Monoclinic Pd3Ni from first principles

The starting structure is that of Pd (Fm-3m), with 1/4 of the Pd replaced by Ni in one ordered arrangement.

PBEsol: plane-wave DFT (Quantum ESPRESSO), gave the structure
MACE-MPA-0: machine-learned potential, relaxed for itself
r2SCAN: meta-GGA DFT (VASP), at the PBEsol geometry
LDA: plane-wave DFT (VASP), at the PBEsol geometry

Computing times, on virtual CPUs of a shared Intel Xeon server
Method | k-points | One run
PBEsol (Quantum ESPRESSO) | 8×8×8 | 5.4 min on 16 CPUs
LDA (VASP) | 8×8×8 | not given
r2SCAN (VASP) | 8×8×8 | not given
MACE-MPA-0 | n/a | under 1 s on 1 CPU
One run is the wall time to compute the 8-atom cell from scratch, at fixed geometry with those k-points, plus any analysis of its bands, orbitals and charges, which differs between methods.

The density of states is a broadened average over interpolated bands, and can be 20% or more from the value at the Fermi level itself. Bulk Pd3Ni was computed with parallel spins. At its relaxed geometry under PBEsol, the lower of two antiparallel starts ends about 55 meV per magnetic atom higher, and no other order was tried.

data_Pd3Ni
_symmetry_space_group_name_H-M 'C2/c'
_symmetry_Int_Tables_number 15
_cell_length_a 9.315
_cell_length_b 5.37
_cell_length_c 4.677
_cell_angle_alpha 90
_cell_angle_beta 110.31
_cell_angle_gamma 90
loop_
_atom_site_label
_atom_site_fract_x
_atom_site_fract_y
_atom_site_fract_z
Ni1 0 0.3763 0.25
Pd1 0 0.1321 0.75
Pd2 0.2542 0.1219 0.2595

Property | Method and value
Formation energy (eV/atom) | PBEsol gives 0.037, MACE-MPA-0 gives 0.033
Spin moment per atom (μB) | PBEsol gives 0.49, r2SCAN gives 0.50, LDA gives 0.44
Volume per atom (Å³) | PBEsol gives 13.71, MACE-MPA-0 gives 14.41
Bulk modulus (GPa) | MACE-MPA-0 gives 160
Density of states at E_F (states/eV per atom) | PBEsol gives 1.59, r2SCAN gives 0.83, LDA gives 1.76

It has no band gap in PBEsol, and the states at the Fermi level are mainly Pd d and Ni d.

At 0 K, MACE-MPA-0 finds no imaginary vibration in a supercell of 64 atoms. In PBEsol it is unstable against its elements.